Ca2Cu2SbAs (Imma)

Ca2Cu2SbAs was derived from CaCuAs (P4/nmm) by replacing 50% of the As by Sb in an ordered pattern.

The geometry is from r2SCAN (our DFT code, 500 eV cutoff) under symmetry constraints. Values from PBEsol (our DFT code) and the machine-learned potential SevenNet-l3i5 follow a separate relaxation.

Computing times, on virtual CPUs of a shared AMD EPYC server
Method | k-points | One run
r2SCAN (our DFT code) | 6×6×6 | 2.1 min on 1 CPU
PBEsol (our DFT code) | 6×6×6 | 69 s on 1 CPU
OFR2 (VASP) | 6×6×6 | not given
r2SCAN+SOC (our DFT code) | 6×6×6 | 1.8 min on 4 CPUs
HSE06 (our DFT code) | 6×6×6 | 66 s on 12 CPUs
SevenNet-l3i5 | n/a | under 1 s on 1 CPU
One run is the wall time to compute the 12-atom cell from scratch, at fixed geometry with those k-points, plus any analysis of its bands, orbitals and charges, which differs between methods.

The density of states is a broadened average over interpolated bands, and can be 20% or more from the value at the Fermi level itself.

The crystal is orthorhombic (Imma). Its primitive cell in fractional coordinates:
a, b, c = 6.093, 6.119, 8.08 Å; α, β, γ = 112.25°, 112.15°, 90°
Ca 0.9102 0.9102 0.3203
Ca 0.4024 0.4024 0.3048
Ca 0.5976 0.0976 0.6952
Ca 0.0898 0.5898 0.6797
Cu 0 0.9632 0
Cu 0.5 0.5368 0
Cu 0 0.5368 0
Cu 0.5 0.9632 0
Sb 0.1437 0.1437 0.7875
Sb 0.8563 0.3563 0.2125
As 0.6335 0.6335 0.767
As 0.3665 0.8665 0.233

Property | Method and value
Formation energy (eV/atom) | r2SCAN gives −0.784, PBEsol gives −0.695, SevenNet-l3i5 gives −0.684
Volume per atom (Å³) | r2SCAN gives 21.22, PBEsol gives 20.55, SevenNet-l3i5 gives 21.58
Bulk modulus (GPa) | PBEsol gives 63, SevenNet-l3i5 gives 45
Density of states within 0.4 eV of E_F (states/eV per atom) | r2SCAN gives 0.09, PBEsol gives 0.15
Shear modulus (GPa) | PBEsol gives 37, SevenNet-l3i5 gives 20
Debye temperature from elasticity (K) | PBEsol gives 315, SevenNet-l3i5 gives 232

It has no band gap in r2SCAN.

At 0 K, r2SCAN finds no imaginary vibration at the zone centre, though SevenNet-l3i5 finds a vibration that is very soft or unstable. Its r2SCAN energy of mixing from CaCuAs and CaCuSb in the P4/nmm structure is +12 meV/atom.